Relaxed structures: LiBeP

Biaxial strain was applied to LiBeP in the (001) plane. Positive strain is tensile. The atoms and the rest of the lattice relaxed, so that the only stress is the imposed one.

LiBeP (P4/nmm), +0.5% biaxial strain in the (001) plane, relaxed in PBE (VASP):
{"group": "P4/nmm", "origin": 2, "cell": {"a": 3.623, "c": 5.982}, "sites": [["Be", "2a", 0.25, 0.75, 0], ["Li", "2c", 0.25, 0.25, 0.6485], ["P", "2c", 0.25, 0.25, 0.2181]]}

LiBeP (P4/nmm), +1% biaxial strain in the (001) plane, relaxed in PBE (VASP):
{"group": "P4/nmm", "origin": 2, "cell": {"a": 3.641, "c": 5.969}, "sites": [["Be", "2a", 0.25, 0.75, 0], ["Li", "2c", 0.25, 0.25, 0.6487], ["P", "2c", 0.25, 0.25, 0.2178]]}

LiBeP (P4/nmm), +1.5% biaxial strain in the (001) plane, relaxed in PBE (VASP):
{"group": "P4/nmm", "origin": 2, "cell": {"a": 3.659, "c": 5.956}, "sites": [["Be", "2a", 0.25, 0.75, 0], ["Li", "2c", 0.25, 0.25, 0.6489], ["P", "2c", 0.25, 0.25, 0.2175]]}

LiBeP (P4/nmm), +1.5% biaxial strain in the (001) plane, other dimensions held, relaxed in PBE (VASP):
{"group": "P4/nmm", "origin": 2, "cell": {"a": 3.659, "c": 5.994}, "sites": [["Be", "2a", 0.25, 0.75, 0], ["Li", "2c", 0.25, 0.25, 0.6485], ["P", "2c", 0.25, 0.25, 0.2167]]}
